Computed properties of C16H22Se8 (P-1)

This crystal was derived from C16H22O8 (P-1) by replacing O by Se.

rVV10: plane-wave DFT (our DFT code), gave the structure
HSE06+D3(BJ): hybrid DFT (VASP), relaxed for itself

Computing times, on virtual CPUs of a shared AMD EPYC server
Method | k-points | One run
rVV10 (our DFT code) | 4×3×2 | 69 s on 2 CPUs
r2SCAN+D3(BJ) (our DFT code) | 4×3×2 | 50 s on 2 CPUs
TASK (VASP) | 4×3×2 | not given
r2SCANh (VASP) | 2×2×1 | not given
HSE06+D3(BJ) (VASP) | 3×2×2 | not given
One run is the wall time to compute the 46-atom cell from scratch, at fixed geometry with those k-points, plus any analysis of its bands, orbitals and charges, which differs between methods. Semilocal runs correct the energies, forces and stresses of HSE06+D3(BJ) (VASP) for a coarse k-mesh, and a single run's time leaves them out.

An atom moved by 0.9 Å as the cell relaxed, so its bonds may not be those that it was built with. The formation energy's elemental references include diamond-cubic C. HSE06+D3(BJ) (VASP): In tests on layered crystals, this functional made a layer's own lattice about 1% too small, and put the layers about 3% too close. The HSE06+D3(BJ) k-mesh is coarse, which can put its gap about 0.05 eV off.

Band gap (eV): rVV10 gives 0.28, HSE06+D3(BJ) gives 1.24
Formation energy (eV/atom): rVV10 gives 0.049, HSE06+D3(BJ) gives 0.087
Volume per atom (Å³): rVV10 gives 12.89, HSE06+D3(BJ) gives 12.52
Bulk modulus (GPa): rVV10 gives 10

The machine-learned potential MACE-MPA-0+D3(BJ) has no result, as it relaxes the crystal to another structure.

At 0 K, rVV10 finds no imaginary vibration at the zone centre. In rVV10 it is unstable against its elements.

Triclinic, P-1 (No. 2), with a = 7.811 Å, b = 8.319 Å, c = 10.177 Å, α = 99.7°, β = 95.2°, γ = 112.6°
H 2i (0.252, 0.013, 0.1341), 2i (0.351, 0.166, 0.6306), 2i (0.380, 0.366, 0.5754), 2i (0.266, 0.542, 0.3961), 2i (0.345, 0.583, 0.2425), 2i (0.293, 0.745, 0.3472), 2i (0.771, 0.429, 0.2934), 2i (0.608, 0.283, 0.1466), 2i (0.696, 0.540, 0.0238), 2i (0.610, 0.592, 0.1724), 2i (0.145, 0.313, 0.8282)
C 2i (0.000, 0.036, 0.0711), 2i (0.144, 0.053, 0.1711), 2i (0.175, 0.118, 0.3139), 2i (0.441, 0.268, 0.5818), 2i (0.354, 0.647, 0.3484), 2i (0.851, 0.098, 0.1034), 2i (0.737, 0.405, 0.1829), 2i (0.726, 0.565, 0.1346)
Se 2i (0.011, 0.158, 0.4180), 2i (0.424, 0.149, 0.3926), 2i (0.384, 0.054, 0.8885), 2i (0.940, 0.347, 0.1120)